Relaxed structures: CaPbSe2

In CaPbSe2, a fraction x of the Pb atoms was replaced by Sn. Every composition used one cell of 12 atoms with 3 of these sites, and the atoms and the lattice relaxed.

CaPbSe2 (Cmmm), relaxed in r2SCAN (our DFT code):
{"group": "Cmmm", "cell": {"a": 6.067, "b": 6.075, "c": 6.073}, "sites": [["Ca", "2a", 0, 0, 0], ["Pb", "2c", 0, 0.5, 0.5], ["Se", "2b", 0, 0.5, 0], ["Se", "2d", 0, 0, 0.5]]}

CaPbSe2 (started in Cmmm), relaxed in PBEsol (our DFT code):
{"group": "C2/m", "cell": {"a": 6.007, "b": 5.998, "c": 6.005, "beta": 90.01}, "sites": [["Ca", "2a", 0, 0, 0], ["Pb", "2d", 0, 0.5, 0.5], ["Se", "2b", 0, 0.5, 0], ["Se", "2c", 0, 0, 0.5]]}

CaPbSe2 (started in Cmmm), relaxed in MS-PBEl (VASP):
{"group": "C2/m", "cell": {"a": 6.115, "b": 6.104, "c": 6.11, "beta": 90.07}, "sites": [["Ca", "2a", 0, 0, 0], ["Pb", "2d", 0, 0.5, 0.5], ["Se", "2b", 0, 0.5, 0], ["Se", "2c", 0, 0, 0.5]]}

CaPbSe2 (started in Cmmm), relaxed in r2SCAN+SOC (our DFT code):
{"group": "C2/m", "cell": {"a": 6.068, "b": 6.059, "c": 6.069, "beta": 90.01}, "sites": [["Ca", "2a", 0, 0, 0], ["Pb", "2d", 0, 0.5, 0.5], ["Se", "2b", 0, 0.5, 0], ["Se", "2c", 0, 0, 0.5]]}

CaPbSe2 (started in Cmmm), relaxed in rev-vdW-DF2 (CP2K):
{"group": "C2/m", "cell": {"a": 6.113, "b": 6.104, "c": 6.111, "beta": 90.01}, "sites": [["Ca", "2a", 0, 0, 0], ["Pb", "2d", 0, 0.5, 0.5], ["Se", "2b", 0, 0.5, 0], ["Se", "2c", 0, 0, 0.5]]}

Ca3SnPb2Se6 (C2/m), relaxed in PBEsol (our DFT code):
{"group": "C2/m", "cell": {"a": 13.363, "b": 5.97, "c": 8.457, "beta": 108.42}, "sites": [["Ca", "2b", 0, 0.5, 0], ["Ca", "4i", 0.1662, 0, 0.3338], ["Pb", "4i", 0.1683, 0, 0.8337], ["Se", "2a", 0, 0, 0], ["Se", "2c", 0, 0, 0.5], ["Se", "4i", 0.164, 0.5, 0.3357], ["Se", "4i", 0.1642, 0.5, 0.8278], ["Sn", "2d", 0, 0.5, 0.5]]}

Ca3SnPb2Se6 (C2/m), relaxed in MS-PBEl (VASP):
{"group": "C2/m", "cell": {"a": 13.597, "b": 6.076, "c": 8.608, "beta": 108.42}, "sites": [["Ca", "2b", 0, 0.5, 0], ["Ca", "4i", 0.1659, 0, 0.3341], ["Pb", "4i", 0.1681, 0, 0.8337], ["Se", "2a", 0, 0, 0], ["Se", "2c", 0, 0, 0.5], ["Se", "4i", 0.1642, 0.5, 0.3354], ["Se", "4i", 0.1646, 0.5, 0.8282], ["Sn", "2d", 0, 0.5, 0.5]]}

Ca3SnPb2Se6 (C2/m), relaxed in r2SCAN+SOC (our DFT code):
{"group": "C2/m", "cell": {"a": 13.504, "b": 6.032, "c": 8.544, "beta": 108.45}, "sites": [["Ca", "2c", 0, 0, 0.5], ["Ca", "4i", 0.1662, 0.5, 0.8338], ["Pb", "4i", 0.168, 0.5, 0.3334], ["Se", "2b", 0, 0.5, 0], ["Se", "2d", 0, 0.5, 0.5], ["Se", "4i", 0.1639, 0, 0.8358], ["Se", "4i", 0.1641, 0, 0.3275], ["Sn", "2a", 0, 0, 0]]}

Ca3SnPb2Se6 (C2/m), relaxed in rev-vdW-DF2 (CP2K):
{"group": "C2/m", "cell": {"a": 13.603, "b": 6.076, "c": 8.606, "beta": 108.44}, "sites": [["Ca", "2b", 0, 0.5, 0], ["Ca", "4i", 0.1663, 0, 0.3339], ["Pb", "4i", 0.1679, 0, 0.8335], ["Se", "2a", 0, 0, 0], ["Se", "2c", 0, 0, 0.5], ["Se", "4i", 0.1644, 0.5, 0.3353], ["Se", "4i", 0.1646, 0.5, 0.8286], ["Sn", "2d", 0, 0.5, 0.5]]}

Ca3Sn2PbSe6 (C2/m), relaxed in PBEsol (our DFT code):
{"group": "C2/m", "cell": {"a": 13.302, "b": 5.941, "c": 8.419, "beta": 108.43}, "sites": [["Ca", "2a", 0, 0, 0], ["Ca", "4i", 0.167, 0.5, 0.3329], ["Pb", "2c", 0, 0, 0.5], ["Se", "2b", 0, 0.5, 0], ["Se", "2d", 0, 0.5, 0.5], ["Se", "4i", 0.169, 0, 0.8385], ["Se", "4i", 0.1694, 0, 0.3309], ["Sn", "4i", 0.1654, 0.5, 0.8334]]}

Ca3Sn2PbSe6 (C2/m), relaxed in MS-PBEl (VASP):
{"group": "C2/m", "cell": {"a": 13.542, "b": 6.049, "c": 8.567, "beta": 108.39}, "sites": [["Ca", "2a", 0, 0, 0], ["Ca", "4i", 0.1673, 0.5, "1/3"], ["Pb", "2c", 0, 0, 0.5], ["Se", "2b", 0, 0.5, 0], ["Se", "2d", 0, 0.5, 0.5], ["Se", "4i", 0.1687, 0, 0.8381], ["Se", "4i", 0.1691, 0, 0.331], ["Sn", "4i", 0.1657, 0.5, 0.8339]]}

Ca3Sn2PbSe6 (C2/m), relaxed in r2SCAN+SOC (our DFT code):
{"group": "C2/m", "cell": {"a": 13.445, "b": 6.005, "c": 8.508, "beta": 108.45}, "sites": [["Ca", "2a", 0, 0, 0], ["Ca", "4i", 0.1668, 0.5, 0.3329], ["Pb", "2c", 0, 0, 0.5], ["Se", "2b", 0, 0.5, 0], ["Se", "2d", 0, 0.5, 0.5], ["Se", "4i", 0.1692, 0, 0.8388], ["Se", "4i", 0.1695, 0, 0.3308], ["Sn", "4i", 0.166, 0.5, 0.8338]]}

Ca3Sn2PbSe6 (C2/m), relaxed in rev-vdW-DF2 (CP2K):
{"group": "C2/m", "cell": {"a": 13.543, "b": 6.048, "c": 8.569, "beta": 108.45}, "sites": [["Ca", "2a", 0, 0, 0], ["Ca", "4i", 0.167, 0.5, 0.3328], ["Pb", "2c", 0, 0, 0.5], ["Se", "2b", 0, 0.5, 0], ["Se", "2d", 0, 0.5, 0.5], ["Se", "4i", 0.1686, 0, 0.8378], ["Se", "4i", 0.169, 0, 0.3313], ["Sn", "4i", 0.1656, 0.5, 0.8335]]}

CaSnSe2 (C2/m), relaxed in r2SCAN (our DFT code):
{"group": "C2/m", "cell": {"a": 5.99, "b": 5.978, "c": 5.99, "beta": 90.03}, "sites": [["Ca", "2a", 0, 0, 0], ["Se", "2b", 0, 0.5, 0], ["Se", "2c", 0, 0, 0.5], ["Sn", "2d", 0, 0.5, 0.5]]}

CaSnSe2 (C2/m), relaxed in PBEsol (our DFT code):
{"group": "C2/m", "cell": {"a": 5.925, "b": 5.912, "c": 5.925, "beta": 90.03}, "sites": [["Ca", "2a", 0, 0, 0], ["Se", "2b", 0, 0.5, 0], ["Se", "2c", 0, 0, 0.5], ["Sn", "2d", 0, 0.5, 0.5]]}

CaSnSe2 (C2/m), relaxed in r2SCAN+SOC (our DFT code):
{"group": "C2/m", "cell": {"a": 5.989, "b": 5.977, "c": 5.99, "beta": 90.03}, "sites": [["Ca", "2a", 0, 0, 0], ["Se", "2b", 0, 0.5, 0], ["Se", "2c", 0, 0, 0.5], ["Sn", "2d", 0, 0.5, 0.5]]}

CaSnSe2 (C2/m), relaxed in rev-vdW-DF2 (CP2K):
{"group": "C2/m", "cell": {"a": 6.03, "b": 6.018, "c": 6.032, "beta": 90.02}, "sites": [["Ca", "2a", 0, 0, 0], ["Se", "2b", 0, 0.5, 0], ["Se", "2c", 0, 0, 0.5], ["Sn", "2d", 0, 0.5, 0.5]]}
